Relaxed structures: Al3PAs2

In Al3PAs2, a fraction x of the Al atoms was replaced by Ga. Every composition used one cell of 12 atoms with 6 of these sites, and the atoms and the lattice relaxed.

Al3PAs2 (C2/m), relaxed in r2SCAN (our DFT code):
{"group": "C2/m", "cell": {"a": 6.336, "b": 11.099, "c": 3.642, "beta": 125.08}, "sites": [["Al", "2c", 0, 0, 0.5], ["Al", "4h", 0, 0.3435, 0.5], ["As", "4g", 0, 0.1687, 0], ["P", "2b", 0, 0.5, 0]]}

Al3PAs2 (C2/m), relaxed in PBEsol (our DFT code):
{"group": "C2/m", "cell": {"a": 6.322, "b": 11.07, "c": 3.63, "beta": 125.01}, "sites": [["Al", "2c", 0, 0, 0.5], ["Al", "4h", 0, 0.344, 0.5], ["As", "4g", 0, 0.1695, 0], ["P", "2b", 0, 0.5, 0]]}

Al3PAs2 (C2/m), relaxed in r2SCAN+D3(BJ) (our DFT code):
{"group": "C2/m", "cell": {"a": 6.299, "b": 11.028, "c": 3.62, "beta": 125.07}, "sites": [["Al", "2c", 0, 0, 0.5], ["Al", "4h", 0, 0.3434, 0.5], ["As", "4g", 0, 0.1688, 0], ["P", "2b", 0, 0.5, 0]]}

Al3PAs2 (started in C2/m), relaxed in HSE06 (our DFT code):
{"group": "Immm", "cell": {"a": 3.623, "b": 5.171, "c": 11.117}, "sites": [["Al", "2b", 0, 0.5, 0.5], ["Al", "4j", 0, 0.5, 0.1556], ["As", "4i", 0, 0, 0.1693], ["P", "2c", 0, 0, 0.5]]}

Al3PAs2 (C2/m), relaxed in LDA (CP2K):
{"group": "C2/m", "cell": {"a": 6.285, "b": 10.998, "c": 3.607, "beta": 125.0}, "sites": [["Al", "2c", 0, 0, 0.5], ["Al", "4h", 0, 0.3436, 0.5], ["As", "4g", 0, 0.1693, 0], ["P", "2b", 0, 0.5, 0]]}

Al5GaP2As4 (C2), relaxed in PBEsol (our DFT code):
{"group": "C2", "cell": {"a": 6.339, "b": 11.116, "c": 6.332, "beta": 109.98}, "sites": [["Al", "2a", 0, 0.2524, 0], ["Al", "2a", 0, 0.5921, 0], ["Al", "2a", 0, 0.9046, 0], ["Al", "2b", 0, 0.0946, 0.5], ["Al", "2b", 0, 0.7493, 0.5], ["As", "4c", 0.2456, 0.0827, 0.2467], ["As", "4c", 0.2467, 0.9198, 0.7505], ["Ga", "2b", 0, 0.4064, 0.5], ["P", "4c", 0.2467, 0.7478, 0.2483]]}

Al5GaP2As4 (C2), relaxed in HSE06 (our DFT code):
{"group": "C2", "cell": {"a": 6.338, "b": 11.161, "c": 6.33, "beta": 110.03}, "sites": [["Al", "2a", 0, 0.2527, 0], ["Al", "2a", 0, 0.5922, 0], ["Al", "2a", 0, 0.9039, 0], ["Al", "2b", 0, 0.0949, 0.5], ["Al", "2b", 0, 0.7496, 0.5], ["As", "4c", 0.2448, 0.0832, 0.2466], ["As", "4c", 0.247, 0.9197, 0.7513], ["Ga", "2b", 0, 0.4059, 0.5], ["P", "4c", 0.2456, 0.7475, 0.2486]]}

AlGa2PAs2 (C2/m), relaxed in r2SCAN (our DFT code):
{"group": "C2/m", "cell": {"a": 6.372, "b": 11.314, "c": 3.675, "beta": 125.16}, "sites": [["Al", "2c", 0, 0, 0.5], ["As", "4g", 0, 0.1646, 0], ["Ga", "4h", 0, 0.3434, 0.5], ["P", "2b", 0, 0.5, 0]]}

AlGa2PAs2 (C2/m), relaxed in PBEsol (our DFT code):
{"group": "C2/m", "cell": {"a": 6.34, "b": 11.299, "c": 3.637, "beta": 124.98}, "sites": [["Al", "2c", 0, 0, 0.5], ["As", "4g", 0, 0.1661, 0], ["Ga", "4h", 0, 0.3437, 0.5], ["P", "2b", 0, 0.5, 0]]}

AlGa2PAs2 (C2/m), relaxed in r2SCAN+D3(BJ) (our DFT code):
{"group": "C2/m", "cell": {"a": 6.332, "b": 11.25, "c": 3.648, "beta": 125.13}, "sites": [["Al", "2c", 0, 0, 0.5], ["As", "4g", 0, 0.1649, 0], ["Ga", "4h", 0, 0.3431, 0.5], ["P", "2b", 0, 0.5, 0]]}

AlGa2PAs2 (C2/m), relaxed in HSE06 (our DFT code):
{"group": "C2/m", "cell": {"a": 6.35, "b": 11.393, "c": 3.643, "beta": 125.0}, "sites": [["Al", "2c", 0, 0, 0.5], ["As", "4g", 0, 0.165, 0], ["Ga", "4h", 0, 0.3442, 0.5], ["P", "2b", 0, 0.5, 0]]}

AlGa2PAs2 (C2/m), relaxed in LDA (CP2K):
{"group": "C2/m", "cell": {"a": 6.309, "b": 11.197, "c": 3.626, "beta": 124.97}, "sites": [["Al", "2c", 0, 0, 0.5], ["As", "4g", 0, 0.1655, 0], ["Ga", "4h", 0, 0.3431, 0.5], ["P", "2b", 0, 0.5, 0]]}

AlGa5P2As4 (C2/m), unstable to distortion according to a learned potential, relaxed in PBEsol (our DFT code):
{"group": "C2/m", "cell": {"a": 6.359, "b": 11.237, "c": 6.39, "beta": 110.14}, "sites": [["Al", "2a", 0, 0, 0], ["As", "8j", 0.2485, 0.1678, 0.2481], ["Ga", "2d", 0, 0.5, 0.5], ["Ga", "4g", 0, 0.3456, 0], ["Ga", "4h", 0, 0.1568, 0.5], ["P", "4i", 0.2436, 0, 0.7547]]}

AlGa5P2As4 (C2/m), unstable to distortion according to a learned potential, relaxed in HSE06 (our DFT code):
{"group": "C2/m", "cell": {"a": 6.378, "b": 11.375, "c": 6.398, "beta": 110.5}, "sites": [["Al", "2a", 0, 0, 0], ["As", "8j", 0.2498, 0.1672, 0.2488], ["Ga", "2d", 0, 0.5, 0.5], ["Ga", "4g", 0, 0.3471, 0], ["Ga", "4h", 0, 0.1563, 0.5], ["P", "4i", 0.2399, 0, 0.7569]]}

Ga3PAs2 (C2/m), relaxed in r2SCAN (our DFT code) (doubtful: the k-mesh, or the interpolation on it, may be too coarse):
{"group": "C2/m", "cell": {"a": 6.404, "b": 11.247, "c": 3.69, "beta": 124.76}, "sites": [["As", "4g", 0, 0.1681, 0], ["Ga", "2c", 0, 0, 0.5], ["Ga", "4h", 0, 0.3442, 0.5], ["P", "2b", 0, 0.5, 0]]}

Ga3PAs2 (C2/m), relaxed in PBEsol (our DFT code) (doubtful: the k-mesh, or the interpolation on it, may be too coarse):
{"group": "C2/m", "cell": {"a": 6.377, "b": 11.217, "c": 3.658, "beta": 124.78}, "sites": [["As", "4g", 0, 0.1693, 0], ["Ga", "2c", 0, 0, 0.5], ["Ga", "4h", 0, 0.3445, 0.5], ["P", "2b", 0, 0.5, 0]]}

Ga3PAs2 (C2/m), relaxed in r2SCAN+D3(BJ) (our DFT code) (doubtful: the k-mesh, or the interpolation on it, may be too coarse):
{"group": "C2/m", "cell": {"a": 6.361, "b": 11.186, "c": 3.665, "beta": 124.75}, "sites": [["As", "4g", 0, 0.1683, 0], ["Ga", "2c", 0, 0, 0.5], ["Ga", "4h", 0, 0.344, 0.5], ["P", "2b", 0, 0.5, 0]]}

Ga3PAs2 (C2/m), relaxed in HSE06 (our DFT code) (doubtful: the k-mesh, or the interpolation on it, may be too coarse):
{"group": "C2/m", "cell": {"a": 6.381, "b": 11.375, "c": 3.652, "beta": 124.6}, "sites": [["As", "4g", 0, 0.1691, 0], ["Ga", "2c", 0, 0, 0.5], ["Ga", "4h", 0, 0.3456, 0.5], ["P", "2b", 0, 0.5, 0]]}

Ga3PAs2 (C2/m), relaxed in LDA (CP2K):
{"group": "C2/m", "cell": {"a": 6.349, "b": 11.138, "c": 3.642, "beta": 124.86}, "sites": [["As", "4g", 0, 0.1691, 0], ["Ga", "2c", 0, 0, 0.5], ["Ga", "4h", 0, 0.344, 0.5], ["P", "2b", 0, 0.5, 0]]}
